Relaxed structures: BeZn3Se4

Films of BeZn3Se4 with (100) faces were cut to different thicknesses. Each has the bulk's composition, and bare surfaces. The in-plane lattice was held at the bulk's, and all atoms relaxed.

BeZn3Se4 (I-42m), relaxed in HSE06 (VASP):
{"group": "I-42m", "cell": {"a": 5.558, "c": 11.089}, "sites": [["Be", "2b", 0, 0, 0.5], ["Se", "8i", 0.2327, 0.2327, 0.6179], ["Zn", "2a", 0, 0, 0], ["Zn", "4d", 0, 0.5, 0.25]]}

The (100) surface of BeZn3Se4 (I-42m), 5.5 Å film, relaxed in HSE06 (VASP):
16
Lattice="11.0888 0 0 0 5.5582 0 0 0 18.3352" pbc="T T F"
Se 9.621 1.717 6.162
Se 1.468 3.841 6.162
Be 0 2.779 7.26
Zn 8.805 0.395 7.81
Zn 2.284 5.163 7.81
Zn 5.544 2.779 8.504
Se 1.396 1.619 8.973
Se 9.692 3.94 8.973
Se 6.941 1.161 9.362
Se 4.148 4.398 9.362
Zn 0 0 9.831
Zn 3.26 2.384 10.525
Zn 7.829 3.174 10.525
Be 5.544 0 11.075
Se 4.077 1.062 12.173
Se 7.012 4.496 12.173

The (100) surface of BeZn3Se4 (I-42m), 5.5 Å film, relaxed in PBEsol (VASP):
16
Lattice="10.9976 0 0 0 5.5131 0 0 0 18.3352" pbc="T T F"
Se 9.532 1.704 6.215
Se 1.465 3.809 6.215
Be 0 2.757 7.353
Zn 8.765 0.368 7.863
Zn 2.233 5.145 7.863
Zn 5.499 2.757 8.522
Se 1.382 1.651 8.967
Se 9.615 3.863 8.967
Se 6.881 1.106 9.368
Se 4.116 4.407 9.368
Zn 0 0 9.813
Zn 3.266 2.388 10.472
Zn 7.732 3.125 10.472
Be 5.499 0 10.982
Se 4.034 1.053 12.12
Se 6.964 4.46 12.12

The (100) surface of BeZn3Se4 (I-42m), 5.5 Å film, relaxed in r2SCAN (VASP):
16
Lattice="11.05 0 0 0 5.544 0 0 0 18.3352" pbc="T T F"
Se 9.563 1.703 6.163
Se 1.487 3.841 6.163
Be 0 2.772 7.231
Zn 8.781 0.401 7.833
Zn 2.269 5.143 7.833
Zn 5.525 2.772 8.532
Se 1.399 1.617 8.966
Se 9.651 3.927 8.966
Se 6.924 1.155 9.369
Se 4.126 4.389 9.369
Zn 0 0 9.803
Zn 3.256 2.371 10.502
Zn 7.794 3.173 10.502
Be 5.525 0 11.104
Se 4.038 1.069 12.173
Se 7.012 4.475 12.173

The (100) surface of BeZn3Se4 (I-42m), 8.3 Å film, relaxed in HSE06 (VASP):
24
Lattice="11.0888 0 0 0 5.5582 0 0 0 21.0919" pbc="T T F"
Se 9.605 1.848 6.137
Se 1.484 3.71 6.137
Be 0 2.779 7.384
Zn 9.182 0.187 7.57
Zn 1.907 5.372 7.57
Zn 5.544 2.779 8.656
Se 1.242 1.52 9.04
Se 9.847 4.038 9.04
Se 6.983 1.117 9.215
Se 4.106 4.441 9.215
Zn 0 0 10.546
Be 5.544 0 10.546
Zn 2.737 2.779 10.546
Zn 8.352 2.779 10.546
Se 4.106 1.117 11.876
Se 6.983 4.441 11.876
Se 9.847 1.52 12.052
Se 1.242 4.038 12.052
Zn 5.544 2.779 12.436
Zn 1.907 0.187 13.522
Zn 9.182 5.372 13.522
Be 0 2.779 13.708
Se 1.484 1.848 14.955
Se 9.605 3.71 14.955

The (100) surface of BeZn3Se4 (I-42m), 8.3 Å film, relaxed in PBEsol (VASP):
24
Lattice="10.9976 0 0 0 5.5131 0 0 0 21.0919" pbc="T T F"
Se 9.538 1.827 6.162
Se 1.46 3.686 6.162
Be 0 2.757 7.447
Zn 9.128 0.196 7.615
Zn 1.87 5.318 7.615
Zn 5.499 2.757 8.737
Se 1.233 1.519 9.063
Se 9.764 3.995 9.063
Se 6.953 1.093 9.208
Se 4.045 4.421 9.208
Zn 0 0 10.546
Be 5.499 0 10.546
Zn 2.741 2.757 10.546
Zn 8.256 2.757 10.546
Se 4.045 1.093 11.884
Se 6.953 4.421 11.884
Se 9.764 1.519 12.029
Se 1.233 3.995 12.029
Zn 5.499 2.757 12.355
Zn 1.87 0.196 13.477
Zn 9.128 5.318 13.477
Be 0 2.757 13.645
Se 1.46 1.827 14.93
Se 9.538 3.686 14.93

The (100) surface of BeZn3Se4 (I-42m), 8.3 Å film, relaxed in r2SCAN (VASP):
24
Lattice="11.05 0 0 0 5.544 0 0 0 21.0919" pbc="T T F"
Se 9.559 1.822 6.14
Se 1.491 3.722 6.14
Be 0 2.772 7.364
Zn 9.136 0.215 7.62
Zn 1.914 5.329 7.62
Zn 5.525 2.772 8.674
Se 1.246 1.51 9.05
Se 9.804 4.034 9.05
Se 6.969 1.12 9.209
Se 4.081 4.424 9.209
Zn 0 0 10.546
Be 5.525 0 10.546
Zn 2.724 2.772 10.546
Zn 8.326 2.772 10.546
Se 4.081 1.12 11.883
Se 6.969 4.424 11.883
Se 9.804 1.51 12.042
Se 1.246 4.034 12.042
Zn 5.525 2.772 12.418
Zn 1.914 0.215 13.472
Zn 9.136 5.329 13.472
Be 0 2.772 13.728
Se 1.491 1.822 14.952
Se 9.559 3.722 14.952

The (100) surface of BeZn3Se4 (I-42m), 11.0 Å film, relaxed in HSE06 (VASP):
32
Lattice="11.0888 0 0 0 5.5582 0 0 0 23.8486" pbc="T T F"
Se 9.586 1.86 6.13
Se 1.503 3.698 6.13
Be 0 2.779 7.353
Zn 9.148 0.216 7.582
Zn 1.94 5.342 7.582
Zn 5.544 2.779 8.705
Se 1.238 1.512 9.025
Se 9.851 4.046 9.025
Se 6.976 1.085 9.205
Se 4.113 4.473 9.205
Zn 0 0 10.515
Zn 2.755 2.786 10.492
Zn 8.333 2.772 10.492
Be 5.544 0 10.591
Se 4.229 1.318 11.826
Se 6.86 4.24 11.826
Se 9.773 1.461 12.022
Se 1.316 4.097 12.022
Be 0 2.779 13.257
Zn 5.544 2.779 13.334
Zn 2.789 0.007 13.357
Zn 8.3 5.551 13.357
Se 1.431 1.694 14.643
Se 9.658 3.864 14.643
Se 6.783 1.267 14.824
Se 4.306 4.292 14.824
Zn 0 0 15.144
Zn 3.604 2.563 16.267
Zn 7.485 2.995 16.267
Be 5.544 0 16.496
Se 4.042 0.919 17.719
Se 7.047 4.639 17.719

The (100) surface of BeZn3Se4 (I-42m), 11.0 Å film, relaxed in PBEsol (VASP):
32
Lattice="10.9976 0 0 0 5.5131 0 0 0 23.8486" pbc="T T F"
Se 9.522 1.836 6.17
Se 1.476 3.677 6.17
Be 0 2.757 7.434
Zn 9.085 0.219 7.635
Zn 1.913 5.294 7.635
Zn 5.499 2.757 8.815
Se 1.23 1.514 9.058
Se 9.768 3.999 9.058
Se 6.942 1.055 9.211
Se 4.056 4.458 9.211
Zn 0 0 10.523
Zn 8.253 2.734 10.503
Zn 2.745 2.779 10.503
Be 5.499 0 10.603
Se 4.189 1.319 11.833
Se 6.808 4.194 11.833
Se 9.688 1.437 12.016
Se 1.31 4.076 12.016
Be 0 2.757 13.245
Zn 2.754 0.022 13.346
Zn 5.499 2.757 13.326
Zn 8.244 5.491 13.346
Se 1.443 1.701 14.637
Se 9.554 3.812 14.637
Se 6.728 1.242 14.791
Se 4.269 4.271 14.791
Zn 0 0 15.033
Zn 3.586 2.538 16.214
Zn 7.412 2.975 16.214
Be 5.499 0 16.414
Se 4.023 0.92 17.679
Se 6.975 4.593 17.679

The (100) surface of BeZn3Se4 (I-42m), 11.0 Å film, relaxed in r2SCAN (VASP):
32
Lattice="11.05 0 0 0 5.544 0 0 0 23.8486" pbc="T T F"
Se 9.547 1.828 6.141
Se 1.503 3.716 6.141
Be 0 2.772 7.345
Zn 9.104 0.226 7.626
Zn 1.946 5.318 7.626
Zn 5.525 2.772 8.729
Se 1.239 1.505 9.043
Se 9.811 4.039 9.043
Se 6.961 1.086 9.202
Se 4.089 4.458 9.202
Zn 0 0 10.523
Zn 2.739 2.786 10.493
Zn 8.311 2.758 10.493
Be 5.525 0 10.6
Se 4.205 1.327 11.83
Se 6.845 4.217 11.83
Se 9.73 1.445 12.018
Se 1.32 4.099 12.018
Be 0 2.772 13.249
Zn 5.525 2.772 13.325
Zn 2.786 0.014 13.355
Zn 8.264 5.53 13.355
Se 1.436 1.686 14.647
Se 9.614 3.858 14.647
Se 6.764 1.267 14.805
Se 4.286 4.277 14.805
Zn 0 0 15.12
Zn 3.579 2.546 16.222
Zn 7.471 2.998 16.222
Be 5.525 0 16.503
Se 4.022 0.944 17.707
Se 7.028 4.6 17.707

The (100) surface of BeZn3Se4 (I-42m), 13.8 Å film, relaxed in HSE06 (VASP):
40
Lattice="11.0888 0 0 0 5.5582 0 0 0 26.6053" pbc="T T F"
Se 9.578 1.872 6.122
Se 1.511 3.686 6.122
Be 0 2.779 7.344
Zn 9.151 0.223 7.57
Zn 1.938 5.335 7.57
Zn 5.544 2.779 8.686
Se 1.235 1.501 9.015
Se 9.854 4.057 9.015
Se 6.975 1.085 9.19
Se 4.114 4.473 9.19
Zn 0 0 10.528
Zn 2.747 2.786 10.469
Zn 8.342 2.772 10.469
Be 5.544 0 10.575
Se 4.232 1.32 11.813
Se 6.857 4.238 11.813
Se 9.775 1.495 12.008
Se 1.314 4.063 12.008
Zn 2.761 0 13.303
Zn 8.328 0 13.303
Be 0 2.779 13.303
Zn 5.544 2.779 13.303
Se 1.314 1.495 14.597
Se 9.775 4.063 14.597
Se 6.857 1.32 14.793
Se 4.232 4.238 14.793
Be 5.544 0 16.031
Zn 0 0 16.078
Zn 2.747 2.772 16.137
Zn 8.342 2.786 16.137
Se 4.114 1.085 17.415
Se 6.975 4.473 17.415
Se 9.854 1.501 17.591
Se 1.235 4.057 17.591
Zn 5.544 2.779 17.919
Zn 1.938 0.223 19.035
Zn 9.151 5.335 19.035
Be 0 2.779 19.262
Se 1.511 1.872 20.483
Se 9.578 3.686 20.483

The (100) surface of BeZn3Se4 (I-42m), 13.8 Å film, relaxed in PBEsol (VASP):
40
Lattice="10.9976 0 0 0 5.5131 0 0 0 26.6053" pbc="T T F"
Se 9.515 1.85 6.171
Se 1.483 3.663 6.171
Be 0 2.757 7.44
Zn 9.092 0.223 7.629
Zn 1.906 5.29 7.629
Zn 5.499 2.757 8.816
Se 1.226 1.5 9.061
Se 9.771 4.013 9.061
Se 6.942 1.055 9.208
Se 4.055 4.458 9.208
Zn 8.259 2.737 10.491
Zn 2.738 2.776 10.491
Zn 0 0 10.553
Be 5.499 0 10.597
Se 4.192 1.317 11.832
Se 6.806 4.196 11.832
Se 9.69 1.477 12.014
Se 1.308 4.036 12.014
Zn 2.737 0 13.303
Zn 8.261 0 13.303
Be 0 2.757 13.303
Zn 5.499 2.757 13.303
Se 1.308 1.477 14.591
Se 9.69 4.036 14.591
Se 6.806 1.317 14.773
Se 4.192 4.196 14.773
Be 5.499 0 16.008
Zn 0 0 16.053
Zn 2.738 2.737 16.114
Zn 8.259 2.776 16.114
Se 4.055 1.055 17.397
Se 6.942 4.458 17.397
Se 9.771 1.5 17.545
Se 1.226 4.013 17.545
Zn 5.499 2.757 17.789
Zn 1.906 0.223 18.976
Zn 9.092 5.29 18.976
Be 0 2.757 19.166
Se 1.483 1.85 20.434
Se 9.515 3.663 20.434

The (100) surface of BeZn3Se4 (I-42m), 13.8 Å film, relaxed in r2SCAN (VASP):
40
Lattice="11.05 0 0 0 5.544 0 0 0 26.6053" pbc="T T F"
Se 9.544 1.836 6.123
Se 1.506 3.708 6.123
Be 0 2.772 7.331
Zn 9.108 0.226 7.6
Zn 1.942 5.318 7.6
Zn 5.525 2.772 8.723
Se 1.242 1.497 9.027
Se 9.808 4.047 9.027
Se 6.961 1.085 9.191
Se 4.089 4.459 9.191
Zn 0 0 10.52
Zn 2.734 2.785 10.474
Zn 8.316 2.759 10.474
Be 5.525 0 10.589
Se 4.207 1.326 11.826
Se 6.843 4.218 11.826
Se 9.738 1.481 12.001
Se 1.312 4.063 12.001
Zn 2.746 0 13.303
Zn 8.304 0 13.303
Be 0 2.772 13.303
Zn 5.525 2.772 13.303
Se 1.312 1.481 14.604
Se 9.738 4.063 14.604
Se 6.843 1.326 14.78
Se 4.207 4.218 14.78
Be 5.525 0 16.017
Zn 0 0 16.085
Zn 2.734 2.759 16.131
Zn 8.316 2.785 16.131
Se 4.089 1.085 17.415
Se 6.961 4.459 17.415
Se 9.808 1.497 17.579
Se 1.242 4.047 17.579
Zn 5.525 2.772 17.882
Zn 1.942 0.226 19.005
Zn 9.108 5.318 19.005
Be 0 2.772 19.274
Se 1.506 1.836 20.482
Se 9.544 3.708 20.482
